Relaxed structures: Ta2Si3C4Ge

Biaxial strain was applied to Ta2Si3C4Ge in the (110) plane. Positive strain is tensile. Indices refer to the conventional cell of the ordered crystal (I-4m2). The atoms and the rest of the lattice relaxed, so that the only stress is the imposed one.

Ta2Si3C4Ge (I-4m2), relaxed in MS-PBEl (VASP):
{"group": "I-4m2", "cell": {"a": 3.303, "c": 25.06}, "sites": [["C", "4e", 0, 0, 0.208], ["C", "4e", 0, 0, 0.3945], ["Ge", "2a", 0, 0, 0], ["Si", "2d", 0, 0.5, 0.75], ["Si", "4f", 0, 0.5, 0.5689], ["Ta", "4f", 0, 0.5, 0.1567]]}

Ta2Si3C4Ge (I-4m2), -1.5% biaxial strain in the (110) plane, relaxed in r2SCAN (our DFT code):
{"group": "F222", "cell": {"a": 4.605, "b": 4.753, "c": 24.59}, "sites": [["C", "8g", 0, 0, 0.208], ["C", "8g", 0, 0, 0.3945], ["Ge", "4a", 0, 0, 0], ["Si", "4c", 0.25, 0.25, 0.25], ["Si", "8h", 0.25, 0.25, 0.069], ["Ta", "8h", 0.25, 0.25, 0.6566]]}

Ta2Si3C4Ge (I-4m2), -1.5% biaxial strain in the (110) plane, relaxed in PBEsol (our DFT code):
{"group": "F222", "cell": {"a": 4.577, "b": 4.73, "c": 24.665}, "sites": [["C", "8g", 0, 0, 0.2082], ["C", "8g", 0, 0, 0.3943], ["Ge", "4a", 0, 0, 0], ["Si", "4c", 0.25, 0.25, 0.25], ["Si", "8h", 0.25, 0.25, 0.0696], ["Ta", "8h", 0.25, 0.25, 0.6569]]}

Ta2Si3C4Ge (I-4m2), -1.5% biaxial strain in the (110) plane, relaxed in MS-PBEl (VASP):
{"group": "F222", "cell": {"a": 4.601, "b": 4.752, "c": 24.691}, "sites": [["C", "8g", 0, 0, 0.2081], ["C", "8g", 0, 0, 0.3947], ["Ge", "4a", 0, 0, 0], ["Si", "4c", 0.25, 0.25, 0.25], ["Si", "8h", 0.25, 0.25, 0.0689], ["Ta", "8h", 0.25, 0.25, 0.6566]]}

Ta2Si3C4Ge (I-4m2), -1.5% biaxial strain in the (110) plane, relaxed in HSE06 (our DFT code):
{"group": "F222", "cell": {"a": 4.597, "b": 4.743, "c": 24.581}, "sites": [["C", "8g", 0, 0, 0.2078], ["C", "8g", 0, 0, 0.3942], ["Ge", "4a", 0, 0, 0], ["Si", "4c", 0.25, 0.25, 0.25], ["Si", "8h", 0.25, 0.25, 0.0694], ["Ta", "8h", 0.25, 0.25, 0.6568]]}

Ta2Si3C4Ge (I-4m2), -3% biaxial strain in the (110) plane, relaxed in r2SCAN (our DFT code):
{"group": "F222", "cell": {"a": 4.535, "b": 4.83, "c": 24.216}, "sites": [["C", "8g", 0, 0, 0.2082], ["C", "8g", 0, 0, 0.3947], ["Ge", "4a", 0, 0, 0], ["Si", "4c", 0.25, 0.25, 0.25], ["Si", "8h", 0.25, 0.25, 0.0689], ["Ta", "8h", 0.25, 0.25, 0.6564]]}

Ta2Si3C4Ge (I-4m2), -3% biaxial strain in the (110) plane, relaxed in PBEsol (our DFT code):
{"group": "F222", "cell": {"a": 4.508, "b": 4.809, "c": 24.289}, "sites": [["C", "8g", 0, 0, 0.2084], ["C", "8g", 0, 0, 0.3945], ["Ge", "4a", 0, 0, 0], ["Si", "4c", 0.25, 0.25, 0.25], ["Si", "8h", 0.25, 0.25, 0.0696], ["Ta", "8h", 0.25, 0.25, 0.6568]]}

Ta2Si3C4Ge (I-4m2), -3% biaxial strain in the (110) plane, relaxed in MS-PBEl (VASP):
{"group": "F222", "cell": {"a": 4.531, "b": 4.83, "c": 24.315}, "sites": [["C", "8g", 0, 0, 0.2083], ["C", "8g", 0, 0, 0.3949], ["Ge", "4a", 0, 0, 0], ["Si", "4c", 0.25, 0.25, 0.25], ["Si", "8h", 0.25, 0.25, 0.0688], ["Ta", "8h", 0.25, 0.25, 0.6565]]}

Ta2Si3C4Ge (I-4m2), -3% biaxial strain in the (110) plane, relaxed in HSE06 (our DFT code):
{"group": "F222", "cell": {"a": 4.527, "b": 4.816, "c": 24.206}, "sites": [["C", "8g", 0, 0, 0.208], ["C", "8g", 0, 0, 0.3944], ["Ge", "4a", 0, 0, 0], ["Si", "4c", 0.25, 0.25, 0.25], ["Si", "8h", 0.25, 0.25, 0.0694], ["Ta", "8h", 0.25, 0.25, 0.6567]]}

Ta2Si3C4Ge (I-4m2), -4.5% biaxial strain in the (110) plane, relaxed in r2SCAN (our DFT code):
{"group": "F222", "cell": {"a": 4.465, "b": 4.944, "c": 23.841}, "sites": [["C", "8g", 0, 0, 0.208], ["C", "8g", 0, 0, 0.3952], ["Ge", "4a", 0, 0, 0], ["Si", "4c", 0.25, 0.25, 0.25], ["Si", "8h", 0.25, 0.25, 0.0674], ["Ta", "8h", 0.25, 0.25, 0.6557]]}

Ta2Si3C4Ge (I-4m2), -4.5% biaxial strain in the (110) plane, relaxed in PBEsol (our DFT code):
{"group": "F222", "cell": {"a": 4.438, "b": 4.894, "c": 23.914}, "sites": [["C", "8g", 0, 0, 0.2086], ["C", "8g", 0, 0, 0.3947], ["Ge", "4a", 0, 0, 0], ["Si", "4c", 0.25, 0.25, 0.25], ["Si", "8h", 0.25, 0.25, 0.0695], ["Ta", "8h", 0.25, 0.25, 0.6566]]}

Ta2Si3C4Ge (I-4m2), -4.5% biaxial strain in the (110) plane, relaxed in MS-PBEl (VASP):
{"group": "F222", "cell": {"a": 4.461, "b": 4.932, "c": 23.939}, "sites": [["C", "8g", 0, 0, 0.2083], ["C", "8g", 0, 0, 0.3953], ["Ge", "4a", 0, 0, 0], ["Si", "4c", 0.25, 0.25, 0.25], ["Si", "8h", 0.25, 0.25, 0.0679], ["Ta", "8h", 0.25, 0.25, 0.656]]}

Ta2Si3C4Ge (I-4m2), -4.5% biaxial strain in the (110) plane, relaxed in HSE06 (our DFT code):
{"group": "F222", "cell": {"a": 4.457, "b": 4.946, "c": 23.832}, "sites": [["C", "8g", 0, 0, 0.2075], ["C", "8g", 0, 0, 0.3951], ["Ge", "4a", 0, 0, 0], ["Si", "4c", 0.25, 0.25, 0.25], ["Si", "8h", 0.25, 0.25, 0.067], ["Ta", "8h", 0.25, 0.25, 0.6556]]}

Ta2Si3C4Ge (I-4m2), -4.5% biaxial strain in the (110) plane, other dimensions held, relaxed in r2SCAN (our DFT code):
{"group": "F222", "cell": {"a": 4.465, "b": 4.675, "c": 23.841}, "sites": [["C", "8g", 0, 0, 0.2091], ["C", "8g", 0, 0, 0.3957], ["Ge", "4a", 0, 0, 0], ["Si", "4c", 0.25, 0.25, 0.25], ["Si", "8h", 0.25, 0.25, 0.0688], ["Ta", "8h", 0.25, 0.25, 0.6564]]}

Ta2Si3C4Ge (I-4m2), -4.5% biaxial strain in the (110) plane, other dimensions held, relaxed in PBEsol (our DFT code):
{"group": "F222", "cell": {"a": 4.438, "b": 4.647, "c": 23.914}, "sites": [["C", "8g", 0, 0, 0.2091], ["C", "8g", 0, 0, 0.3956], ["Ge", "4a", 0, 0, 0], ["Si", "4c", 0.25, 0.25, 0.25], ["Si", "8h", 0.25, 0.25, 0.0691], ["Ta", "8h", 0.25, 0.25, 0.6567]]}

Ta2Si3C4Ge (I-4m2), -4.5% biaxial strain in the (110) plane, other dimensions held, relaxed in MS-PBEl (VASP):
{"group": "F222", "cell": {"a": 4.461, "b": 4.671, "c": 23.939}, "sites": [["C", "8g", 0, 0, 0.2091], ["C", "8g", 0, 0, 0.3959], ["Ge", "4a", 0, 0, 0], ["Si", "4c", 0.25, 0.25, 0.25], ["Si", "8h", 0.25, 0.25, 0.0686], ["Ta", "8h", 0.25, 0.25, 0.6565]]}

Ta2Si3C4Ge (I-4m2), -4.5% biaxial strain in the (110) plane, other dimensions held, relaxed in HSE06 (our DFT code):
{"group": "F222", "cell": {"a": 4.457, "b": 4.667, "c": 23.832}, "sites": [["C", "8g", 0, 0, 0.2087], ["C", "8g", 0, 0, 0.3954], ["Ge", "4a", 0, 0, 0], ["Si", "4c", 0.25, 0.25, 0.25], ["Si", "8h", 0.25, 0.25, 0.0691], ["Ta", "8h", 0.25, 0.25, 0.6566]]}
